Ba3Sc2Cr2As2O5 (I4/mmm)

The starting structure is a calculated one from the Open Quantum Materials Database.

How was it computed?
We optimised the atoms and lattice with plane-wave r2SCAN in VASP, keeping the symmetry. For comparison we relaxed it with PBEsol (VASP).

Computing times, on virtual CPUs of a shared AMD EPYC server
Method | k-points | One run
r2SCAN (VASP) | 7×7×7 | not given
PBEsol (VASP) | 7×7×7 | not given
HSE06 (VASP) | 4×4×4 | not given
PBEsol+DMFT (w2dynamics) | 8×8×8 | 20 min on 8 CPUs
One run is the wall time to compute the 14-atom cell from scratch, at fixed geometry with those k-points, plus any analysis of its bands, orbitals and charges, which differs between methods. DMFT's k-points and times are for primitive cells, which can have fewer atoms, and one run covers its bands and all the iterations of its loop.

r2SCAN tends to overstate a metal's moments. The density of states is a broadened average over interpolated bands, and can be 20% or more from the value at the Fermi level itself. Bulk Ba3Sc2Cr2As2O5 was computed with one antiparallel order, which can lower its symmetry. At its relaxed geometry under PBEsol, the parallel order ends about 95 meV per magnetic atom higher, and no other order was tried. That test may not hold for r2SCAN, which finds much larger moments. The k-mesh alone can make changes of about 3% in the density of states, so its trend here is hardly resolved.

Where are the atoms?
{"space_group": "I4/mmm (No. 139)", "abc_angstrom": [4.171, 4.171, 28.962], "angles": [90, 90, 90], "sites": [["O", "2b", 0, 0, 0.5], ["O", "8g", 0, 0.5, 0.0781], ["Sc", "4e", 0, 0, 0.4315], ["Cr", "4d", 0, 0.5, 0.25], ["As", "4e", 0, 0, 0.301], ["Ba", "2a", 0, 0, 0], ["Ba", "4e", 0, 0, 0.1369]]}

What does the calculation predict?
Formation energy (eV/atom): r2SCAN gives −2.529, PBEsol gives −2.301
Volume per atom (Å³): r2SCAN gives 17.99, PBEsol gives 17.20
Density of states within 0.4 eV of E_F (states/eV per atom): r2SCAN gives 0.26, PBEsol gives 0.29

It has no band gap in r2SCAN, and the states at the Fermi level are mainly Cr d. OFR2 in the program VASP has no result, as it failed a test of convergence. r2SCAN-L in the program VASP has no result, as it failed a test of convergence. Dynamical mean-field theory (PBEsol+DMFT in w2dynamics; U = 5.7 eV and J = 0.7 eV on Cr d; a static U of 2 eV on As p and 8 eV on O p) describes the paramagnet at 600 K. Such results depend on U and J, and some true Mott insulators stay metals. The paramagnet is a bad metal, in which d electrons of Cr scatter too strongly to form quasiparticles, so it has no mass enhancement. It has unscreened d moments of up to 3.8 μB.

What is known of its stability?
At 0 K, the machine-learned potential PET-OMat-S finds no imaginary vibration in a supercell of 56 atoms.